Relaxed structures: HfPt3Se8

In a sheet of HfPt3Se8, one Pt atom in 9 (site 2 of 2) was replaced by Fe or Nb. All runs used one cell of 36 atoms, in which the atoms and the in-plane lattice relaxed.

A sheet of HfPt3Se8, relaxed in PBEsol:
36
Lattice="11.1182 0 0 0 12.3997 0 0 0 16.1336" pbc="T T F"
Se 0 7.237 6.475
Se 3.706 7.237 6.475
Se 7.412 7.237 6.475
Se 1.853 4.006 6.558
Se 5.559 4.006 6.558
Se 9.265 4.006 6.558
Se 0 1.06 6.765
Se 3.706 1.06 6.765
Se 7.412 1.06 6.765
Se 1.853 10.258 6.77
Se 5.559 10.258 6.77
Se 9.265 10.258 6.77
Pt 0 3.176 8.049
Pt 3.706 3.176 8.049
Pt 7.412 3.176 8.049
Pt 1.853 0 8.067
Pt 5.559 0 8.067
Pt 9.265 0 8.067
Hf 1.853 6.2 8.067
Hf 5.559 6.2 8.067
Hf 9.265 6.2 8.067
Pt 0 9.224 8.084
Pt 3.706 9.224 8.084
Pt 7.412 9.224 8.084
Se 1.853 2.142 9.363
Se 5.559 2.142 9.363
Se 9.265 2.142 9.363
Se 0 11.339 9.369
Se 3.706 11.339 9.369
Se 7.412 11.339 9.369
Se 1.853 8.394 9.576
Se 5.559 8.394 9.576
Se 9.265 8.394 9.576
Se 0 5.162 9.659
Se 3.706 5.162 9.659
Se 7.412 5.162 9.659

Fe substituting for Pt (site 2 of 2) in a sheet of HfPt3Se8, 1 in 9, spin-polarized, relaxed in PBEsol:
36
Lattice="11.0342 0 0 0 12.2746 0 0 0 16.1336" pbc="T T F"
Se 7.356 7.14 6.445
Se 1.839 3.965 6.527
Se 5.508 3.971 6.533
Se 9.205 3.971 6.533
Se 0.002 7.166 6.461
Se 3.676 7.166 6.461
Se 0.083 1.002 6.782
Se 3.595 1.002 6.782
Se 7.356 1.061 6.757
Se 5.51 10.147 6.767
Se 9.202 10.147 6.767
Se 1.839 10.243 6.798
Pt 0.014 3.141 8.038
Pt 3.665 3.141 8.038
Pt 7.356 3.176 8.048
Fe 1.839 0 8.067
Pt 5.5 0 8.067
Pt 9.213 0 8.067
Hf 1.839 6.137 8.067
Hf 5.518 6.137 8.067
Hf 9.194 6.137 8.067
Pt 0.014 9.133 8.096
Pt 3.665 9.133 8.096
Pt 7.356 9.099 8.086
Se 1.839 2.032 9.335
Se 5.51 2.127 9.366
Se 9.202 2.127 9.366
Se 7.356 11.214 9.377
Se 0.083 11.272 9.352
Se 3.595 11.272 9.352
Se 1.839 8.309 9.607
Se 5.508 8.304 9.601
Se 9.205 8.304 9.601
Se 0.002 5.109 9.672
Se 3.676 5.109 9.672
Se 7.356 5.134 9.689

Nb substituting for Pt (site 2 of 2) in a sheet of HfPt3Se8, 1 in 9, relaxed in PBEsol:
36
Lattice="11.0422 0 0 0 12.3799 0 0 0 16.1336" pbc="T T F"
Se 7.361 7.213 6.448
Se 1.84 4.023 6.529
Se 5.502 4.016 6.539
Se 9.221 4.016 6.539
Se 3.688 7.26 6.491
Se 11.035 7.26 6.491
Se 3.732 1.077 6.628
Se 10.991 1.077 6.628
Se 1.84 10.197 6.663
Se 7.361 1.069 6.764
Se 5.524 10.24 6.779
Se 9.198 10.24 6.779
Pt 0.009 3.153 8.029
Pt 3.672 3.153 8.029
Pt 7.361 3.201 8.038
Nb 1.84 0 8.067
Pt 5.52 0 8.067
Pt 9.203 0 8.067
Hf 1.84 6.19 8.067
Hf 5.541 6.19 8.067
Hf 9.182 6.19 8.067
Pt 0.009 9.227 8.105
Pt 3.672 9.227 8.105
Pt 7.361 9.179 8.095
Se 5.524 2.14 9.355
Se 9.198 2.14 9.355
Se 7.361 11.311 9.37
Se 1.84 2.183 9.471
Se 3.732 11.303 9.506
Se 10.991 11.303 9.506
Se 3.688 5.12 9.643
Se 11.035 5.12 9.643
Se 1.84 8.357 9.605
Se 5.502 8.364 9.595
Se 9.221 8.364 9.595
Se 7.361 5.166 9.686
